Crystal record: C7H5BrTe2 (P21)

C7H5BrTe2 was derived from C7H5IO2 (P21) by replacing I by Br, then replacing O by Te.

Method
The geometry is from r2SCAN+D3(BJ) (our DFT code, 500 eV cutoff) under symmetry constraints. Single-point runs followed with the hybrid HSE06+D3(BJ) (our DFT code).

Computing times, on virtual CPUs of a shared AMD EPYC server
Method | k-points | One run
r2SCAN+D3(BJ) (our DFT code) | 7×5×2 | 3.5 min on 1 CPU
r2SCAN+D3(BJ) (VASP) | 7×5×2 | not given
r2SCAN (our DFT code) | 7×5×2 | 2.1 min on 1 CPU
v2-sregTM (VASP) | 7×5×2 | not given
HSE06+D3(BJ) (our DFT code) | 5×4×2 | 2.4 min on 4 CPUs
One run is the wall time to compute the 30-atom cell from scratch, at fixed geometry with those k-points, plus any analysis of its bands, orbitals and charges, which differs between methods. Semilocal runs correct the energies, forces and stresses of HSE06+D3(BJ) (our DFT code) for a coarse k-mesh, and a single run's time leaves them out.

An atom moved by 2.7 Å as the cell relaxed, so its bonds may not be those that it was built with. The cell's proportions changed by 61% as it relaxed. Spin-orbit coupling is left out of the properties listed below, though the crystal holds Te. The formation energy's elemental references include the Br2 molecule and diamond-cubic C. The HSE06+D3(BJ) k-mesh is coarse, which can put its gap about 0.05 eV off.

Structure
The crystal is monoclinic, P21 (No. 4), with a = 4.145 Å, b = 6.393 Å, c = 16.779 Å, β = 93.7°. Its sites are H 2a (0.218, 0.496, 0.4383), 2a (0.238, 0.171, 0.7910), 2a (0.673, 0.469, 0.0979), 2a (0.224, 0.930, 0.1558), 2a (0.436, 0.004, 0.2819); C 2a (0.207, 0.287, 0.3100), 2a (0.033, 0.476, 0.2892), 2a (0.124, 0.018, 0.7860), 2a (0.822, 0.397, 0.1457), 2a (0.934, 0.196, 0.1320), 2a (0.147, 0.077, 0.1803), 2a (0.270, 0.122, 0.2574); Te 2a (0.383, 0.231, 0.4268), 2a (0.010, 0.217, 0.6280); Br 2a (0.780, 0.067, 0.0346).

Stability
In r2SCAN+D3(BJ) it is unstable against its elements.

Properties
Property | r2SCAN+D3(BJ) | HSE06+D3(BJ)
Band gap (eV) | 0.51 | 0.75
Formation energy (eV/atom) | 0.211 | n/a
Volume per atom (Å³) | 14.79 | n/a

In r2SCAN+D3(BJ) the gap is indirect; the valence edge is mainly Te p and C p; the conduction edge is mainly C p and Te p.